Computed properties of Ca2MgZn3O6 (R3)

This crystal was built from MgZnO2 (P3m1; itself made from ZnO by substitution) by replacing 66.7% of the Mg by Cd in an ordered pattern, then replacing Cd by Ca.

We optimised the atoms and lattice with plane-wave PBE in VASP, keeping the symmetry. We then ran the hybrid HSE06@PBE (GPAW) on the result. For comparison we relaxed it with the machine-learned potential SevenNet-l3i5.

Computing times, on virtual CPUs of a shared server
Method | k-points | One run
PBE (VASP) | 7×7×7 | not given
HSE06@PBE (GPAW) | 4×4×4 | 12 min on 8 CPUs
SevenNet-l3i5 | n/a | under 1 s on 1 CPU
One run is the wall time to compute the 12-atom cell from scratch, at fixed geometry with those k-points, plus any analysis of its bands, orbitals and charges, which differs between methods.

The crystal is trigonal (R3). Its primitive cell in extended XYZ format, in Å:
12
Lattice="3.4739 0 5.3499 -1.737 3.0085 5.3499 -1.737 -3.0085 5.3499" pbc="T T T"
O -0.221 -0.009 4.663
O 0.102 0.196 10.013
O 0.118 -0.186 15.363
O 0 -2.006 7.799
O 1.737 1.003 7.319
O -1.737 1.003 7.367
Ca 0 -2.006 5.523
Ca 0 -2.006 10.31
Mg 1.737 1.003 10.679
Zn -0.138 -0.045 2.691
Zn 0.03 0.142 8.04
Zn 0.108 -0.097 13.39

Mg has 4 O at 1.94 to 2.04 Å; Zn has 4 O at 1.97 to 2.16 Å.

At 0 K, SevenNet-l3i5 finds no imaginary vibration at the zone centre.

Property | Method and value
Band gap (eV) | PBE gives 1.72, HSE06@PBE gives 3.31
Formation energy (eV/atom) | PBE gives −2.076, SevenNet-l3i5 gives −2.068
Volume per atom (Å³) | PBE gives 13.98, SevenNet-l3i5 gives 13.99
Bulk modulus (GPa) | SevenNet-l3i5 gives 98
Harmonic-mean electron mass (m_e) | PBE gives 0.257

In PBE the gap is direct; the valence edge is mainly O p; the conduction edge is mainly Zn s and O s.